Relaxed structures: BaCaTi2O6

Hydrostatic pressure was applied to BaCaTi2O6. The atoms and the lattice relaxed at each pressure.

BaCaTi2O6 (Pm), unstable to distortion according to a learned potential, relaxed in PBEsol (GPAW):
{"group": "Pm", "cell": {"a": 3.891, "b": 5.564, "c": 5.613, "beta": 90.08}, "sites": [["Ba", "1b", 0.9942, 0.5, 0.5014], ["Ca", "1a", 0.0006, 0, 0.9591], ["O", "1a", 0.9931, 0, 0.5314], ["O", "1b", 0.9931, 0.5, 0.0125], ["O", "2c", 0.4923, 0.2456, 0.2625], ["O", "2c", 0.4927, 0.2436, 0.7741], ["Ti", "1a", 0.495, 0, 0.4858], ["Ti", "1b", 0.4963, 0.5, 0.9943]]}

BaCaTi2O6 (Pm), at 4 GPa, relaxed in PBEsol (GPAW):
{"group": "Pm", "cell": {"a": 3.87, "b": 5.517, "c": 5.547, "beta": 90.04}, "sites": [["Ba", "1b", 0.9942, 0.5, 0.5026], ["Ca", "1a", 0.9974, 0, 0.9676], ["O", "1a", 0.9936, 0, 0.5289], ["O", "1b", 0.9936, 0.5, 0.0109], ["O", "2c", 0.4932, 0.2454, 0.2591], ["O", "2c", 0.4934, 0.2427, 0.7714], ["Ti", "1a", 0.4948, 0, 0.4902], ["Ti", "1b", 0.4953, 0.5, 0.9966]]}

BaCaTi2O6 (Pm), at 8 GPa, relaxed in PBEsol (GPAW):
{"group": "Pm", "cell": {"a": 3.848, "b": 5.478, "c": 5.497, "beta": 90.01}, "sites": [["Ba", "1b", 0.9942, 0.5, 0.5034], ["Ca", "1a", 0.9955, 0, 0.9751], ["O", "1a", 0.994, 0, 0.5262], ["O", "1b", 0.9941, 0.5, 0.0098], ["O", "2c", 0.4938, 0.2449, 0.2563], ["O", "2c", 0.4939, 0.2422, 0.7693], ["Ti", "1a", 0.4945, 0, 0.4936], ["Ti", "1b", 0.4945, 0.5, 0.9985]]}

BaCaTi2O6 (Pm), at 12 GPa, relaxed in PBEsol (GPAW):
{"group": "Pm", "cell": {"a": 3.827, "b": 5.444, "c": 5.455, "beta": 90.0}, "sites": [["Ba", "1b", 0.9942, 0.5, 0.504], ["Ca", "1a", 0.9946, 0, 0.9818], ["O", "1a", 0.9942, 0, 0.5233], ["O", "1b", 0.9942, 0.5, 0.0089], ["O", "2c", 0.4941, 0.2444, 0.254], ["O", "2c", 0.4941, 0.242, 0.7677], ["Ti", "1a", 0.4943, 0, 0.4964], ["Ti", "1b", 0.4943, 0.5, 0.0001]]}
